Computed properties of Ge3Sc2Te6 (R3m)

This crystal was derived from Ge3Bi2Te6 (R3m) by replacing Bi by Sc.

How was it computed?
We optimised the atoms and lattice with plane-wave rev-vdW-DF2 in VASP, keeping the symmetry.

Computing times, on virtual CPUs of a shared server
Method | k-points | One run
rev-vdW-DF2 (VASP) | 8×8×8 | 3.8 min on 16 CPUs
r2SCAN+rVV10 (VASP) | 8×8×8 | 29 min on 8 CPUs
One run is the wall time to compute the 11-atom cell from scratch, at fixed geometry with those k-points, plus any analysis of its bands, orbitals and charges, which differs between methods.

The density of states is a broadened average over interpolated bands, and can be 20% or more from the value at the Fermi level itself.

Where are the atoms?
Trigonal, R3m (No. 160, hexagonal axes), with a = 4.088 Å, c = 64.862 Å
Ge 3a (0, 0, 0.5461), 3a (0, 0, 0.4541), 3a (0, 0, 0.2719)
Te 3a (0, 0, 0.9153), 3a (0, 0, 0.8104), 3a (0, 0, 0.6426), 3a (0, 0, 0.3626), 3a (0, 0, 0.1900), 3a (0, 0, 0.0826)
Sc 3a (0, 0, 0.0012), 3a (0, 0, 0.7241)

What does the calculation predict?
Property | rev-vdW-DF2
Formation energy (eV/atom) | −0.586
Volume per atom (Å³) | 28.45
Density of states within 0.4 eV of E_F (states/eV per atom) | 0.25

It has no band gap in rev-vdW-DF2, and the states at the Fermi level are mainly Sc d and Te p.